Relaxed structures: EuZrS2F2

In EuZrS2F2, every Eu atom was replaced by Sr, Ba, Yb or Pb. Each began in the structure of EuZrS2F2, and the atoms and the lattice relaxed within its symmetry.

YbZrS2F2 (P4mm), held on the lattice of EuZrS2F2, relaxed in PBEsol (VASP):
{"group": "P4mm", "cell": {"a": 3.658, "c": 6.886}, "sites": [["F", "2c", 0, 0.5, 0.9894], ["S", "1a", 0, 0, 0.3898], ["S", "1b", 0.5, 0.5, 0.6447], ["Yb", "1b", 0.5, 0.5, 0.2154], ["Zr", "1a", 0, 0, 0.7713]]}
